Relaxed structures: MoCoP

One point defect at a time was put into MoCoP: P vacancy; Co vacancy; Mo vacancy. The perfect cell has 24 atoms. Its lattice was held, and the atoms relaxed.

MoCoP (Pnma), relaxed in r2SCAN+rVV10:
{"group": "Pnma", "cell": {"a": 5.762, "b": 3.706, "c": 6.66}, "sites": [["Co", "4c", 0.1396, 0.25, 0.5665], ["Mo", "4c", 0.0327, 0.25, 0.1699], ["P", "4c", 0.2333, 0.75, 0.3805]]}

A neutral P vacancy in MoCoP (Pnma), 24-atom cell, relaxed in r2SCAN:
23
Lattice="-5.775 3.7155 0 5.775 3.7155 0 0 -3.7155 -6.6715" pbc="T T T"
Co -2.107 0.929 -6.3
Co 3.689 0.929 -6.23
P -4.255 0.929 -5.855
P 1.523 0.929 -5.852
Mo -0.207 -0.872 -5.474
Mo -0.207 2.729 -5.474
Mo -3.003 2.669 -4.451
Mo 2.772 2.904 -4.451
P 4.409 0.929 -4.133
Co 0.798 4.644 -3.753
Co 0.801 0.929 -3.744
Co -0.819 -0.924 -2.887
Co -0.819 2.781 -2.887
P -4.449 2.784 -2.539
P 1.326 2.789 -2.539
Mo -2.48 0.929 -2.441
Mo 3.047 0.929 -2.183
Mo 0.16 0.929 -1.153
Mo 0.145 4.644 -1.137
P -1.554 2.786 -0.768
P 4.221 2.788 -0.768
Co -3.712 2.757 -0.455
Co 2.064 2.817 -0.455

A neutral P vacancy in MoCoP (Pnma), 24-atom cell, relaxed in PBEsol:
23
Lattice="-5.7469 3.6941 0 5.7469 3.6941 0 0 -3.6941 -6.6637" pbc="T T T"
Co -2.082 0.924 -6.282
Co 3.684 0.924 -6.224
P -4.233 0.924 -5.852
P 1.522 0.924 -5.84
Mo -0.199 -0.866 -5.464
Mo -0.199 2.713 -5.464
Mo -2.986 2.657 -4.453
Mo 2.761 2.884 -4.453
P 4.386 0.924 -4.129
Co 0.801 4.618 -3.752
Co 0.801 0.924 -3.739
Co -0.824 -0.914 -2.887
Co -0.824 2.761 -2.887
P -4.426 2.767 -2.536
P 1.321 2.774 -2.536
Mo -2.488 0.924 -2.42
Mo 3.026 0.924 -2.174
Mo 0.155 0.924 -1.155
Mo 0.142 4.618 -1.143
P -1.546 2.769 -0.772
P 4.201 2.772 -0.772
Co -3.702 2.74 -0.452
Co 2.045 2.801 -0.452

A neutral P vacancy in MoCoP (Pnma), 24-atom cell, relaxed in r2SCAN+rVV10:
23
Lattice="-5.7621 3.7064 0 5.7621 3.7064 0 0 -3.7064 -6.6596" pbc="T T T"
Co -2.1 0.927 -6.286
Co 3.682 0.927 -6.221
P -4.246 0.927 -5.846
P 1.522 0.927 -5.84
Mo -0.206 -0.867 -5.462
Mo -0.206 2.72 -5.462
Mo -2.994 2.662 -4.446
Mo 2.768 2.897 -4.446
P 4.399 0.927 -4.126
Co 0.798 0.927 -3.737
Co 0.797 4.633 -3.746
Co -0.819 -0.92 -2.884
Co -0.819 2.773 -2.884
P -4.438 2.777 -2.534
P 1.324 2.783 -2.534
Mo -2.478 0.927 -2.432
Mo 3.04 0.927 -2.178
Mo 0.159 0.927 -1.151
Mo 0.145 4.633 -1.137
P -1.55 2.779 -0.768
P 4.212 2.781 -0.768
Co -3.704 2.75 -0.452
Co 2.058 2.81 -0.452

A neutral Co vacancy in MoCoP (Pnma), 24-atom cell, relaxed in r2SCAN:
23
Lattice="-5.775 3.7155 0 5.775 3.7155 0 0 -3.7155 -6.6715" pbc="T T T"
Co 3.661 0.929 -6.215
P -4.19 0.929 -5.923
P 1.518 0.929 -5.899
Mo -0.187 -0.927 -5.508
Mo -0.187 2.785 -5.508
Mo -3.026 2.695 -4.502
Mo 2.749 2.879 -4.502
P -1.328 0.929 -4.137
P 4.427 0.929 -4.144
Co 0.834 0.929 -3.79
Co 0.808 4.644 -3.774
Co -0.798 -0.931 -2.894
Co -0.798 2.789 -2.894
P -4.417 2.789 -2.549
P 1.358 2.784 -2.549
Mo -2.684 0.929 -2.172
Mo 3.104 0.929 -2.197
Mo 0.118 4.644 -1.17
Mo 0.151 0.929 -1.126
P 4.205 2.731 -0.749
P -1.57 2.842 -0.749
Co -3.725 2.778 -0.441
Co 2.05 2.795 -0.441

A neutral Co vacancy in MoCoP (Pnma), 24-atom cell, relaxed in PBEsol:
23
Lattice="-5.7469 3.6941 0 5.7469 3.6941 0 0 -3.6941 -6.6637" pbc="T T T"
Co 3.659 0.924 -6.212
P -4.15 0.924 -5.917
P 1.517 0.924 -5.887
Mo -0.174 -0.923 -5.494
Mo -0.174 2.77 -5.494
Mo -3.007 2.696 -4.502
Mo 2.739 2.845 -4.502
P -1.33 0.924 -4.161
P 4.413 0.924 -4.135
Co 0.83 0.924 -3.781
Co 0.821 4.618 -3.771
Co -0.808 -0.921 -2.885
Co -0.808 2.768 -2.885
P -4.399 2.774 -2.547
P 1.347 2.767 -2.547
Mo -2.683 0.924 -2.17
Mo 3.075 0.924 -2.186
Mo 0.114 4.618 -1.167
Mo 0.145 0.924 -1.13
P 4.183 2.712 -0.743
P -1.564 2.829 -0.743
Co -3.715 2.761 -0.442
Co 2.031 2.78 -0.442

A neutral Co vacancy in MoCoP (Pnma), 24-atom cell, relaxed in r2SCAN+rVV10:
23
Lattice="-5.7621 3.7064 0 5.7621 3.7064 0 0 -3.7064 -6.6596" pbc="T T T"
Co 3.655 0.927 -6.206
P -4.174 0.927 -5.914
P 1.516 0.927 -5.886
Mo -0.184 -0.925 -5.497
Mo -0.184 2.779 -5.497
Mo -3.018 2.69 -4.497
Mo 2.744 2.87 -4.497
P -1.325 0.927 -4.136
P 4.417 0.927 -4.136
Co 0.833 0.927 -3.781
Co 0.808 4.633 -3.766
Co -0.799 -0.929 -2.889
Co -0.799 2.782 -2.889
P -4.408 2.783 -2.544
P 1.354 2.777 -2.544
Mo -2.68 0.927 -2.167
Mo 3.093 0.927 -2.19
Mo 0.118 4.633 -1.169
Mo 0.149 0.927 -1.126
P 4.195 2.723 -0.746
P -1.567 2.837 -0.746
Co -3.718 2.771 -0.44
Co 2.044 2.789 -0.44

A neutral Mo vacancy in MoCoP (Pnma), 24-atom cell, relaxed in r2SCAN:
23
Lattice="-5.775 3.7155 0 5.775 3.7155 0 0 -3.7155 -6.6715" pbc="T T T"
Co -2.091 0.929 -6.275
Co 3.729 0.929 -6.245
P 1.579 0.929 -5.886
P -4.258 0.929 -5.847
Mo -0.202 -0.875 -5.527
Mo -0.202 2.733 -5.527
Mo -3.052 2.747 -4.518
Mo 2.723 2.827 -4.518
P 4.406 0.929 -4.15
P -1.395 0.929 -3.983
Co 0.835 0.929 -3.747
Co 0.766 4.644 -3.746
Co -0.778 -0.927 -2.92
Co -0.778 2.784 -2.92
P -4.385 2.732 -2.534
P 1.39 2.841 -2.534
Mo 3.07 0.929 -2.183
Mo 0.191 0.929 -1.108
Mo 0.152 4.644 -1.139
P -1.565 2.735 -0.847
P 4.21 2.839 -0.847
Co -3.706 2.808 -0.432
Co 2.069 2.765 -0.432

A neutral Mo vacancy in MoCoP (Pnma), 24-atom cell, relaxed in PBEsol:
23
Lattice="-5.7469 3.6941 0 5.7469 3.6941 0 0 -3.6941 -6.6637" pbc="T T T"
Co -2.069 0.924 -6.259
Co 3.719 0.924 -6.241
P 1.569 0.924 -5.877
P -4.237 0.924 -5.841
Mo -0.198 -0.871 -5.517
Mo -0.198 2.718 -5.517
Mo -3.031 2.738 -4.516
Mo 2.716 2.803 -4.516
P 4.387 0.924 -4.147
P -1.396 0.924 -3.975
Co 0.833 0.924 -3.743
Co 0.775 4.618 -3.743
Co -0.778 -0.926 -2.917
Co -0.778 2.773 -2.917
P -4.357 2.715 -2.529
P 1.39 2.827 -2.529
Mo 3.047 0.924 -2.172
Mo 0.185 0.924 -1.12
Mo 0.142 4.618 -1.142
P -1.562 2.72 -0.85
P 4.185 2.821 -0.85
Co 2.049 2.749 -0.428
Co -3.698 2.792 -0.428

A neutral Mo vacancy in MoCoP (Pnma), 24-atom cell, relaxed in r2SCAN+rVV10:
23
Lattice="-5.7621 3.7064 0 5.7621 3.7064 0 0 -3.7064 -6.6596" pbc="T T T"
Co -2.086 0.927 -6.263
Co 3.72 0.927 -6.237
P 1.574 0.927 -5.875
P -4.25 0.927 -5.837
Mo -0.201 -0.873 -5.516
Mo -0.201 2.726 -5.516
Mo -3.042 2.74 -4.51
Mo 2.72 2.819 -4.51
P 4.397 0.927 -4.144
P -1.395 0.927 -3.969
Co 0.834 0.927 -3.74
Co 0.767 4.633 -3.74
Co -0.776 -0.925 -2.915
Co -0.776 2.779 -2.915
P -4.372 2.722 -2.528
P 1.39 2.837 -2.528
Mo 3.062 0.927 -2.178
Mo 0.189 0.927 -1.111
Mo 0.149 4.633 -1.139
P -1.564 2.726 -0.847
P 4.198 2.833 -0.847
Co -3.699 2.8 -0.43
Co 2.063 2.759 -0.43
